Relaxed structures: HfZrN2

One point defect at a time was put into strained HfZrN2: N vacancy (next to 4 Hf and 2 Zr); Hf vacancy; Zr-on-Hf antisite. The perfect cell has 32 atoms. Its lattice was held, and the atoms relaxed.

HfZrN2 (P4/mmm), under -0.8% of biaxial strain in the (001) plane, relaxed in PBEsol (VASP):
{"group": "P4/mmm", "cell": {"a": 3.173, "c": 4.535}, "sites": [["Hf", "1c", 0.5, 0.5, 0], ["N", "1a", 0, 0, 0], ["N", "1d", 0.5, 0.5, 0.5], ["Zr", "1b", 0, 0, 0.5]]}

A neutral N vacancy (next to 4 Hf and 2 Zr) in HfZrN2 (P4/mmm), under -0.8% of biaxial strain in the (001) plane, 32-atom cell, relaxed in PBEsol (VASP):
{"group": "I4/mmm", "cell": {"a": 8.976, "c": 9.07}, "sites": [["Hf", "8i", 0, 0.254, 0], ["Hf", "8j", 0, 0.249, 0.5], ["N", "2b", 0, 0, 0.5], ["N", "4c", 0, 0.5, 0], ["N", "8h", 0.2482, 0.2482, 0.5], ["N", "16n", 0, 0.251, 0.251], ["Zr", "4d", 0, 0.5, 0.25], ["Zr", "4e", 0, 0, 0.2481], ["Zr", "8f", 0.25, 0.25, 0.25]]}

A neutral Hf vacancy in HfZrN2 (P4/mmm), under -0.8% of biaxial strain in the (001) plane, 32-atom cell, relaxed in PBEsol (VASP):
{"group": "I4/mmm", "cell": {"a": 8.976, "c": 9.07}, "sites": [["Hf", "2b", 0, 0, 0.5], ["Hf", "4c", 0, 0.5, 0], ["Hf", "8h", 0.2457, 0.2457, 0], ["N", "4d", 0, 0.5, 0.25], ["N", "4e", 0, 0, 0.2596], ["N", "8f", 0.25, 0.25, 0.25], ["N", "8i", 0, 0.2564, 0], ["N", "8j", 0, 0.2501, 0.5], ["Zr", "16n", 0, 0.2466, 0.2464]]}

A neutral Zr-on-Hf antisite in HfZrN2 (P4/mmm), under -0.8% of biaxial strain in the (001) plane, 32-atom cell, relaxed in PBEsol (VASP):
{"group": "I4/mmm", "cell": {"a": 8.976, "c": 9.07}, "sites": [["Hf", "2b", 0, 0, 0.5], ["Hf", "4c", 0, 0.5, 0], ["Hf", "8h", 0.2493, 0.2493, 0], ["N", "4d", 0, 0.5, 0.25], ["N", "4e", 0, 0, 0.2542], ["N", "8f", 0.25, 0.25, 0.25], ["N", "8i", 0, 0.2539, 0], ["N", "8j", 0, 0.2499, 0.5], ["Zr", "2a", 0, 0, 0], ["Zr", "16n", 0, 0.2494, 0.2493]]}
